Crystal record: PbSnBi2 (P-6m2)

This crystal was modelled from PbGeSb2 (P3m1; itself made from GaN by substitution) by replacing Ge by Sn, then replacing Sb by Bi.

Method
The geometry is from LDA (VASP, 450 eV cutoff) under symmetry constraints. Values from the machine-learned potential PET-MAD-S 1.6 follow a separate relaxation.

Computing times, on virtual CPUs of a shared server
Method | k-points | One run
LDA (VASP) | 9×9×7 | 60 s on 1 CPU
rSCAN (VASP) | 9×9×7 | 3.9 min on 1 CPU
PET-MAD-S 1.6 | n/a | under 1 s on 1 CPU
One run is the wall time to compute the 4-atom cell from scratch, at fixed geometry with those k-points, plus any analysis of its bands, orbitals and charges, which differs between methods.

A machine-learned potential finds that this structure, once disturbed, distorts and gains at least 117 meV per atom. The density of states is a broadened average over interpolated bands, and can be 20% or more from the value at the Fermi level itself. The Fermi velocity is from interpolated bands, which at times puts it 10 to 20% too low.

Properties
Property | LDA | PET-MAD-S 1.6
Formation energy (eV/atom) | 0.164 | 0.175
Volume per atom (Å³) | 37.66 | 39.97
Density of states at E_F (states/eV per atom) | 0.36 | n/a
Mean Fermi velocity (10⁵ m/s) | 7.2 | n/a

It has no band gap in LDA. With 12×12×9 k-points in place of 9×9×7, LDA gives a density of states at E_F of 0.39 states/eV per atom.

Stability
At 0 K, PET-MAD-S 1.6 finds it unstable, with imaginary vibration at the zone centre (down to 68i cm⁻¹). In LDA it is unstable against its elements.

Structure
The crystal is hexagonal (P-6m2). Its primitive cell in POSCAR format:
PbSnBi2
1.0
5.281 0 0
-2.6405 4.5735 0
0 0 6.2369
Sn Bi Pb
1 2 1
Direct
0 0 0.4375
0 0 0.9375
0.6667 0.3333 0.4375
0.6667 0.3333 0.9375